Relaxed structures: Mg3Zn2O5

Films of Mg3Zn2O5 with (100) faces were cut to different thicknesses. Each has the bulk's composition, and bare surfaces. Indices refer to the conventional cell of the ordered crystal (C2/m). On the cubic axes of the simpler crystal in which Mg and Zn aren't told apart, (100) is of the type {211}. The in-plane lattice was held at the bulk's, and all atoms relaxed.

Mg3Zn2O5 (C2/m), relaxed in PBE (Quantum ESPRESSO):
{"group": "C2/m", "cell": {"a": 10.057, "b": 3.032, "c": 7.417, "beta": 119.53}, "sites": [["Mg", "2b", 0, 0.5, 0], ["Mg", "4i", 0.1961, 0.5, 0.7978], ["O", "2d", 0, 0.5, 0.5], ["O", "4i", 0.1018, 0, 0.9039], ["O", "4i", 0.2015, 0.5, 0.2943], ["Zn", "4i", 0.1015, 0, 0.398]]}

The (100) surface of Mg3Zn2O5 (C2/m), 4.4 Å film, relaxed in PBE (Quantum ESPRESSO):
10
Lattice="7.4172 0 0 0 3.0323 0 0 0 16.5253" pbc="T T F"
O 3.783 0 6.613
Mg 0.159 0 6.955
Zn 4.716 1.516 7.112
O 1.232 1.516 7.299
Mg 2.479 0 8.263
O 6.188 0 8.263
O 3.726 1.516 9.226
Zn 0.243 1.516 9.414
Mg 4.799 0 9.57
O 1.175 0 9.912

The (100) surface of Mg3Zn2O5 (C2/m), 8.7 Å film, relaxed in PBE (Quantum ESPRESSO):
20
Lattice="7.4172 0 0 0 3.0323 0 0 0 20.899" pbc="T T F"
O 3.976 0 6.543
Mg 0.178 0 6.883
Zn 4.844 1.516 7.229
O 1.254 1.516 7.297
Mg 2.657 0 8.104
O 6.262 0 8.276
Zn 0.045 1.516 9.241
O 3.692 1.516 9.167
O 1.309 0 9.996
Mg 4.921 0 9.984
Mg 2.516 1.516 10.915
O 6.129 1.516 10.903
O 3.745 0 11.732
Zn 7.392 0 11.658
O 1.175 1.516 12.623
Mg 4.78 1.516 12.795
O 6.184 0 13.602
Zn 2.593 0 13.67
Mg 7.259 1.516 14.016
O 3.461 1.516 14.356

The (100) surface of Mg3Zn2O5 (C2/m), 13.1 Å film, relaxed in PBE (Quantum ESPRESSO):
30
Lattice="7.4172 0 0 0 3.0323 0 0 0 25.2726" pbc="T T F"
O 3.973 0 6.535
Mg 0.191 0 6.89
Zn 4.852 1.516 7.206
O 1.266 1.516 7.301
Mg 2.659 0 8.094
O 6.26 0 8.259
O 3.697 1.516 9.166
Zn 0.052 1.516 9.267
Mg 4.942 0 9.942
O 1.301 0 10.005
Mg 2.502 1.516 10.879
O 6.134 1.516 10.876
O 3.74 0 11.748
Zn 7.406 0 11.787
O 1.25 1.516 12.636
Mg 4.958 1.516 12.636
Zn 2.51 0 13.485
O 6.176 0 13.525
O 3.782 1.516 14.397
Mg 7.414 1.516 14.394
O 1.198 0 15.267
Mg 4.974 0 15.331
Zn 2.447 1.516 16.006
O 6.22 1.516 16.107
O 3.656 0 17.014
Mg 7.257 0 17.179
O 1.233 1.516 17.972
Zn 5.064 1.516 18.066
Mg 2.308 0 18.382
O 5.943 0 18.737

The (100) surface of Mg3Zn2O5 (C2/m), 17.5 Å film, relaxed in PBE (Quantum ESPRESSO):
40
Lattice="7.4172 0 0 0 3.0323 0 0 0 29.6463" pbc="T T F"
O 3.962 0 6.536
Mg 0.181 0 6.885
Zn 4.842 1.516 7.205
O 1.256 1.516 7.297
Mg 2.648 0 8.096
O 6.251 0 8.256
O 3.689 1.516 9.167
Zn 0.044 1.516 9.26
Mg 4.933 0 9.94
O 1.296 0 9.997
Mg 2.495 1.516 10.884
O 6.127 1.516 10.875
O 3.733 0 11.751
Zn 7.406 0 11.774
O 1.241 1.516 12.622
Mg 4.945 1.516 12.629
Zn 2.51 0 13.516
O 6.173 0 13.527
Mg 0.014 1.516 14.356
O 3.772 1.516 14.406
O 1.207 0 15.24
Mg 4.964 0 15.29
Zn 2.468 1.516 16.13
O 6.223 1.516 16.12
Mg 0.033 0 17.017
O 3.737 0 17.024
O 1.245 1.516 17.895
Zn 4.989 1.516 17.873
Mg 2.484 0 18.763
O 6.268 0 18.772
O 3.683 1.516 19.65
Mg 0.045 1.516 19.706
Zn 4.935 0 20.386
O 1.289 0 20.48
O 6.145 1.516 21.39
Mg 2.33 1.516 21.55
O 3.723 0 22.349
Zn 0.136 0 22.441
Mg 4.797 1.516 22.761
O 1.016 1.516 23.11
